Relaxed structures: MnFePdNi5

Biaxial strain was applied to MnFePdNi5 in the (010) plane. Positive strain is tensile. Indices refer to the conventional cell of the ordered crystal (Immm). On the cubic axes of the simpler crystal in which Ni and Pd aren't told apart, (010) is of the type {110}. The atoms and the rest of the lattice relaxed, so that the only stress is the imposed one.

MnFePdNi5 (Immm), -1.2% biaxial strain in the (010) plane, spin-polarized, relaxed in PBEsol:
{"group": "Immm", "cell": {"a": 4.997, "b": 5.106, "c": 7.014}, "sites": [["Fe", "2c", 0, 0, 0.5], ["Mn", "2a", 0, 0, 0], ["Ni", "2d", 0, 0.5, 0], ["Ni", "8k", 0.25, 0.25, 0.25], ["Pd", "2b", 0, 0.5, 0.5]]}

MnFePdNi5 (Immm), +1.2% biaxial strain in the (010) plane, spin-polarized, relaxed in PBEsol:
{"group": "Immm", "cell": {"a": 5.021, "b": 5.118, "c": 7.185}, "sites": [["Fe", "2c", 0, 0, 0.5], ["Mn", "2a", 0, 0, 0], ["Ni", "2b", 0, 0.5, 0.5], ["Ni", "8k", 0.25, 0.25, 0.25], ["Pd", "2d", 0, 0.5, 0]]}

MnFePdNi5 (Immm), +2.4% biaxial strain in the (010) plane, spin-polarized, relaxed in PBEsol:
{"group": "Immm", "cell": {"a": 4.986, "b": 5.179, "c": 7.27}, "sites": [["Fe", "2c", 0, 0, 0.5], ["Mn", "2a", 0, 0, 0], ["Ni", "2b", 0, 0.5, 0.5], ["Ni", "8k", 0.25, 0.25, 0.25], ["Pd", "2d", 0, 0.5, 0]]}

MnFePdNi5 (Immm), +2.4% biaxial strain in the (010) plane, other dimensions held, spin-polarized, relaxed in PBEsol:
{"group": "Immm", "cell": {"a": 5.06, "b": 5.179, "c": 7.27}, "sites": [["Fe", "2c", 0, 0, 0.5], ["Mn", "2a", 0, 0, 0], ["Ni", "2b", 0, 0.5, 0.5], ["Ni", "8k", 0.25, 0.25, 0.25], ["Pd", "2d", 0, 0.5, 0]]}
